Computed properties of Ta4Nb2MoW5 (I4mm)

This crystal was modelled from Ta2NbMo3 (P4/mmm) by replacing 83.3% of the Mo by W in an ordered pattern.

Method
Structure relaxed by r2SCAN in a DFT program. Relaxed separately: PBEsol and the machine-learned potential PET-OMat-S.

Computing times, on virtual CPUs of a shared AMD EPYC server
Method | k-points | One run
r2SCAN | 8×8×8 | 3.9 min on 1 CPU
PBEsol | 8×8×8 | 2.1 min on 1 CPU
r2SCAN+SOC | 8×8×8 | 3.5 min on 4 CPUs
PET-OMat-S | n/a | under 1 s on 1 CPU
One run is the wall time to compute the 12-atom cell from scratch, at fixed geometry with those k-points, plus any analysis of its bands, orbitals and charges, which differs between methods.

The density of states is a broadened average over interpolated bands, and can be 20% or more from the value at the Fermi level itself.

Structure
The crystal is tetragonal (I4mm). Its primitive cell in extended XYZ format, in Å:
12
Lattice="-3.2261 3.2261 0 -3.2261 -3.2261 0 3.2261 0 9.6674" pbc="T T T"
Nb 0 0 0.005
Nb -3.226 0 0.005
W -1.613 -1.613 4.827
W -1.613 1.613 4.839
W -1.613 -1.613 1.608
W -1.613 -1.613 8.053
W -1.613 1.613 8.066
Mo -1.613 1.613 1.609
Ta 0 0 3.22
Ta -3.226 0 3.22
Ta 0 0 6.443
Ta -3.226 0 6.443

Properties
Property | r2SCAN | PBEsol | PET-OMat-S
Formation energy (eV/atom) | −0.093 | −0.098 | −0.079
Volume per atom (Å³) | 16.77 | 16.46 | 17.06
Bulk modulus (GPa) | n/a | 256 | 231
Density of states within 0.4 eV of E_F (states/eV per atom) | 0.73 | 0.72 | n/a
Shear modulus (GPa) | n/a | 85 | 62
Debye temperature from elasticity (K) | n/a | 301 | 260

It has no band gap in r2SCAN, and the states at the Fermi level are mainly W d and Ta d.

Stability
At 0 K, r2SCAN finds no imaginary vibration at the zone centre.